Relaxed structures: Cd4HgSTe4

In Cd4HgSTe4, every Cd atom was replaced by Mg or Pb. Each began in the structure of Cd4HgSTe4, and the atoms and the lattice relaxed within its symmetry.

Cd4HgSTe4 (R3m), relaxed in LDA (CP2K):
{"group": "R3m", "cell": {"a": 4.478, "c": 54.759}, "sites": [["Cd", "3a", 0, 0, 0.195], ["Cd", "3a", 0, 0, 0.5976], ["Cd", "3a", 0, 0, 0.805], ["Cd", "3a", 0, 0, 0.9999], ["Hg", "3a", 0, 0, 0.4027], ["S", "3a", 0, 0, 0.851], ["Te", "3a", 0, 0, 0.0508], ["Te", "3a", 0, 0, 0.2461], ["Te", "3a", 0, 0, 0.4535], ["Te", "3a", 0, 0, 0.6484]]}

Mg4HgSTe4 (R3m), relaxed in r2SCAN (our DFT code):
{"group": "R3m", "cell": {"a": 4.479, "c": 54.848}, "sites": [["Hg", "3a", 0, 0, 0.5965], ["Mg", "3a", 0, 0, 0.0007], ["Mg", "3a", 0, 0, 0.1938], ["Mg", "3a", 0, 0, 0.4031], ["Mg", "3a", 0, 0, 0.8054], ["S", "3a", 0, 0, 0.1493], ["Te", "3a", 0, 0, 0.3521], ["Te", "3a", 0, 0, 0.545], ["Te", "3a", 0, 0, 0.7545], ["Te", "3a", 0, 0, 0.9497]]}

Mg4HgSTe4 (R3m), relaxed in PBEsol (our DFT code):
{"group": "R3m", "cell": {"a": 4.457, "c": 54.525}, "sites": [["Hg", "3a", 0, 0, 0.4034], ["Mg", "3a", 0, 0, 0.1943], ["Mg", "3a", 0, 0, 0.5969], ["Mg", "3a", 0, 0, 0.8062], ["Mg", "3a", 0, 0, 0.9995], ["S", "3a", 0, 0, 0.8509], ["Te", "3a", 0, 0, 0.0507], ["Te", "3a", 0, 0, 0.2453], ["Te", "3a", 0, 0, 0.4547], ["Te", "3a", 0, 0, 0.648]]}

Mg4HgSTe4 (R3m), relaxed in LDA (CP2K):
{"group": "R3m", "cell": {"a": 4.443, "c": 54.403}, "sites": [["Hg", "3a", 0, 0, 0.5969], ["Mg", "3a", 0, 0, 0], ["Mg", "3a", 0, 0, 0.1943], ["Mg", "3a", 0, 0, 0.4029], ["Mg", "3a", 0, 0, 0.8056], ["S", "3a", 0, 0, 0.1494], ["Te", "3a", 0, 0, 0.3517], ["Te", "3a", 0, 0, 0.5456], ["Te", "3a", 0, 0, 0.7544], ["Te", "3a", 0, 0, 0.9491]]}

Pb4HgSTe4 (R3m), unstable to distortion according to a learned potential, relaxed in r2SCAN (our DFT code):
{"group": "R3m", "cell": {"a": 4.515, "c": 70.854}, "sites": [["Hg", "3a", 0, 0, 0.5967], ["Pb", "3a", 0, 0, 0.1988], ["Pb", "3a", 0, 0, 0.3996], ["Pb", "3a", 0, 0, 0.8042], ["Pb", "3a", 0, 0, 0.994], ["S", "3a", 0, 0, 0.1528], ["Te", "3a", 0, 0, 0.35], ["Te", "3a", 0, 0, 0.5547], ["Te", "3a", 0, 0, 0.7556], ["Te", "3a", 0, 0, 0.9437]]}

Pb4HgSTe4 (R3m), unstable to distortion according to a learned potential, relaxed in PBEsol (our DFT code):
{"group": "R3m", "cell": {"a": 4.488, "c": 68.907}, "sites": [["Hg", "3a", 0, 0, 0.4033], ["Pb", "3a", 0, 0, 0.0062], ["Pb", "3a", 0, 0, 0.196], ["Pb", "3a", 0, 0, 0.6008], ["Pb", "3a", 0, 0, 0.8018], ["S", "3a", 0, 0, 0.8471], ["Te", "3a", 0, 0, 0.0558], ["Te", "3a", 0, 0, 0.2442], ["Te", "3a", 0, 0, 0.4454], ["Te", "3a", 0, 0, 0.6496]]}

Pb4HgSTe4 (R3m), unstable to distortion according to a learned potential, relaxed in HSE06 (our DFT code):
{"group": "R3m", "cell": {"a": 4.525, "c": 70.951}, "sites": [["Hg", "3a", 0, 0, 0.4031], ["Pb", "3a", 0, 0, 0.0059], ["Pb", "3a", 0, 0, 0.1957], ["Pb", "3a", 0, 0, 0.6003], ["Pb", "3a", 0, 0, 0.8009], ["S", "3a", 0, 0, 0.8473], ["Te", "3a", 0, 0, 0.0567], ["Te", "3a", 0, 0, 0.2446], ["Te", "3a", 0, 0, 0.4453], ["Te", "3a", 0, 0, 0.6502]]}

Pb4HgSTe4 (R3m), unstable to distortion according to a learned potential, relaxed in LDA (CP2K):
{"group": "R3m", "cell": {"a": 4.381, "c": 69.107}, "sites": [["Hg", "3a", 0, 0, 0.5961], ["Pb", "3a", 0, 0, 0.1981], ["Pb", "3a", 0, 0, 0.3992], ["Pb", "3a", 0, 0, 0.8038], ["Pb", "3a", 0, 0, 0.994], ["S", "3a", 0, 0, 0.1531], ["Te", "3a", 0, 0, 0.3505], ["Te", "3a", 0, 0, 0.5545], ["Te", "3a", 0, 0, 0.7558], ["Te", "3a", 0, 0, 0.9448]]}

Mg4HgSTe4 (R3m), held on the lattice of Cd4HgSTe4, relaxed in r2SCAN (our DFT code):
{"group": "R3m", "cell": {"a": 4.547, "c": 55.636}, "sites": [["Hg", "3a", 0, 0, 0.5967], ["Mg", "3a", 0, 0, 0.0006], ["Mg", "3a", 0, 0, 0.194], ["Mg", "3a", 0, 0, 0.403], ["Mg", "3a", 0, 0, 0.8052], ["S", "3a", 0, 0, 0.1496], ["Te", "3a", 0, 0, 0.3519], ["Te", "3a", 0, 0, 0.5452], ["Te", "3a", 0, 0, 0.7543], ["Te", "3a", 0, 0, 0.9495]]}

Mg4HgSTe4 (R3m), held on the lattice of Cd4HgSTe4, relaxed in PBEsol (our DFT code):
{"group": "R3m", "cell": {"a": 4.502, "c": 55.081}, "sites": [["Hg", "3a", 0, 0, 0.5967], ["Mg", "3a", 0, 0, 0.0004], ["Mg", "3a", 0, 0, 0.194], ["Mg", "3a", 0, 0, 0.4031], ["Mg", "3a", 0, 0, 0.8056], ["S", "3a", 0, 0, 0.1494], ["Te", "3a", 0, 0, 0.3519], ["Te", "3a", 0, 0, 0.5454], ["Te", "3a", 0, 0, 0.7545], ["Te", "3a", 0, 0, 0.9491]]}

Mg4HgSTe4 (R3m), held on the lattice of Cd4HgSTe4, relaxed in HSE06 (our DFT code):
{"group": "R3m", "cell": {"a": 4.548, "c": 55.702}, "sites": [["Hg", "3a", 0, 0, 0.4032], ["Mg", "3a", 0, 0, 0.1948], ["Mg", "3a", 0, 0, 0.597], ["Mg", "3a", 0, 0, 0.806], ["Mg", "3a", 0, 0, 0.9995], ["S", "3a", 0, 0, 0.8503], ["Te", "3a", 0, 0, 0.0507], ["Te", "3a", 0, 0, 0.2457], ["Te", "3a", 0, 0, 0.4546], ["Te", "3a", 0, 0, 0.6481]]}

Mg4HgSTe4 (R3m), held on the lattice of Cd4HgSTe4, relaxed in LDA (CP2K):
{"group": "R3m", "cell": {"a": 4.478, "c": 54.759}, "sites": [["Hg", "3a", 0, 0, 0.4031], ["Mg", "3a", 0, 0, 0.1944], ["Mg", "3a", 0, 0, 0.5972], ["Mg", "3a", 0, 0, 0.8055], ["Mg", "3a", 0, 0, 0.9999], ["S", "3a", 0, 0, 0.8504], ["Te", "3a", 0, 0, 0.051], ["Te", "3a", 0, 0, 0.2457], ["Te", "3a", 0, 0, 0.4543], ["Te", "3a", 0, 0, 0.6484]]}
